Relaxed structures: GaSc5N6

One point defect at a time was put into GaSc5N6: N vacancy (site 5 of 6); Ga interstitial. The perfect cell has 24 atoms. Its lattice was held, and the atoms relaxed.

GaSc5N6 (Pm), relaxed in r2SCAN (VASP):
{"group": "Pm", "cell": {"a": 3.643, "b": 4.498, "c": 9.76, "beta": 100.76}, "sites": [["Ga", "1a", 0.8877, 0, 0.7754], ["N", "1a", 0.1116, 0, 0.2231], ["N", "1a", 0.4395, 0, 0.879], ["N", "1a", 0.7829, 0, 0.5659], ["N", "1b", 0.2234, 0.5, 0.4469], ["N", "1b", 0.5539, 0.5, 0.1077], ["N", "1b", 0.8891, 0.5, 0.7782], ["Sc", "1a", 0.2241, 0, 0.4484], ["Sc", "1a", 0.5532, 0, 0.1062], ["Sc", "1b", 0.1118, 0.5, 0.2234], ["Sc", "1b", 0.4415, 0.5, 0.883], ["Sc", "1b", 0.7813, 0.5, 0.5628]]}

GaSc5N6 (Pm), relaxed in PBEsol (VASP):
{"group": "Pm", "cell": {"a": 3.618, "b": 4.464, "c": 9.708, "beta": 100.74}, "sites": [["Ga", "1a", 0.8878, 0, 0.7753], ["N", "1a", 0.1116, 0, 0.2232], ["N", "1a", 0.4402, 0, 0.8802], ["N", "1a", 0.7824, 0, 0.5651], ["N", "1b", 0.2232, 0.5, 0.4468], ["N", "1b", 0.5539, 0.5, 0.1078], ["N", "1b", 0.8891, 0.5, 0.778], ["Sc", "1a", 0.2238, 0, 0.4478], ["Sc", "1a", 0.5532, 0, 0.1064], ["Sc", "1b", 0.1118, 0.5, 0.2236], ["Sc", "1b", 0.4418, 0.5, 0.8834], ["Sc", "1b", 0.7811, 0.5, 0.5625]]}

A neutral N vacancy (site 5 of 6) in GaSc5N6 (Pm), 24-atom cell, relaxed in r2SCAN (VASP):
23
Lattice="4.4982 3.6426 0 -4.4982 3.6426 0 0 -1.8213 9.5882" pbc="T T T"
Sc -2.147 1.775 1.114
Sc 2.141 1.775 1.114
N -0.003 1.929 1.171
Ga -0.003 3.777 2.036
N -2.534 3.553 2.092
N 2.527 3.553 2.092
Ga -0.003 0.202 2.296
N -0.003 3.657 4.065
Sc -2.255 3.641 4.201
Sc 2.248 3.641 4.201
N -0.003 0.043 4.262
N -2.258 1.834 5.3
N 2.252 1.834 5.3
Sc -0.003 1.852 5.299
Sc -0.003 5.47 5.283
Sc -2.268 1.776 7.449
N -0.003 1.788 7.439
Sc 2.261 1.776 7.449
N -0.003 5.404 7.447
Sc -0.003 -0.025 8.53
Sc -0.003 3.57 8.51
N -2.232 3.595 8.6
N 2.225 3.595 8.6

A neutral N vacancy (site 5 of 6) in GaSc5N6 (Pm), 24-atom cell, relaxed in PBEsol (VASP):
23
Lattice="4.4645 3.618 0 -4.4645 3.618 0 0 -1.809 9.5378" pbc="T T T"
Sc -2.127 1.763 1.102
Sc 2.121 1.763 1.102
N -0.003 1.913 1.15
Ga -0.003 3.756 2.028
N -2.505 3.529 2.081
N 2.499 3.529 2.081
Ga -0.003 0.197 2.286
N -0.003 3.634 4.052
N -0.003 0.041 4.246
Sc -2.238 3.619 4.181
Sc 2.231 3.619 4.181
N -2.241 1.824 5.274
Sc -0.003 1.843 5.275
N 2.234 1.824 5.274
Sc -0.003 5.433 5.262
Sc -2.25 1.762 7.407
N -0.003 1.778 7.399
Sc 2.243 1.762 7.407
N -0.003 5.365 7.409
Sc -0.003 -0.026 8.478
Sc -0.003 3.545 8.466
N -2.216 3.569 8.553
N 2.209 3.569 8.553

A neutral Ga interstitial in GaSc5N6 (Pm), 24-atom cell, relaxed in r2SCAN (VASP):
25
Lattice="4.4982 3.6426 0 -4.4982 3.6426 0 0 -1.8213 9.5882" pbc="T T T"
Ga -4.068 3.374 0.471
Sc -2.058 1.759 0.906
Sc 2.429 1.839 0.946
N 0.079 5.14 0.875
N 0.06 2.146 1.197
N -2.675 3.638 1.942
N 2.496 3.679 2.11
Ga 0.391 3.771 2.109
Ga -0.035 0.739 2.536
N 0.056 3.712 4.002
Sc -2.186 3.689 4.052
Sc 2.323 3.7 4.206
N 0.047 0.154 4.289
Sc 0.068 5.523 5.139
N -2.185 1.931 5.181
N 2.313 1.861 5.155
Sc 0.064 1.948 5.269
N 0.063 5.302 7.149
Sc -2.209 1.689 7.329
N 0.072 1.658 7.295
Sc 2.351 1.67 7.297
Sc 0.068 3.45 8.295
Sc 0.084 -0.161 8.358
N -2.167 3.517 8.416
N 2.369 3.483 8.391

A neutral Ga interstitial in GaSc5N6 (Pm), 24-atom cell, relaxed in PBEsol (VASP):
25
Lattice="4.4645 3.618 0 -4.4645 3.618 0 0 -1.809 9.5378" pbc="T T T"
Ga -4.063 3.378 0.46
Sc -2.054 1.749 0.902
Sc 2.405 1.823 0.935
N 0.082 5.116 0.862
N 0.062 2.136 1.178
N -2.652 3.61 1.927
N 2.501 3.648 2.087
Ga 0.379 3.757 2.097
Ga -0.026 0.771 2.548
Sc -2.169 3.642 4.031
N 0.062 3.66 3.981
Sc 2.313 3.651 4.18
N 0.055 0.127 4.274
N 2.303 1.825 5.134
N -2.167 1.893 5.15
Sc 0.069 5.463 5.12
Sc 0.069 1.918 5.245
N 0.063 5.284 7.127
Sc -2.194 1.687 7.279
N 0.071 1.656 7.256
Sc 2.334 1.67 7.261
Sc 0.066 3.432 8.246
Sc 0.078 -0.134 8.313
N -2.156 3.498 8.376
N 2.337 3.479 8.353
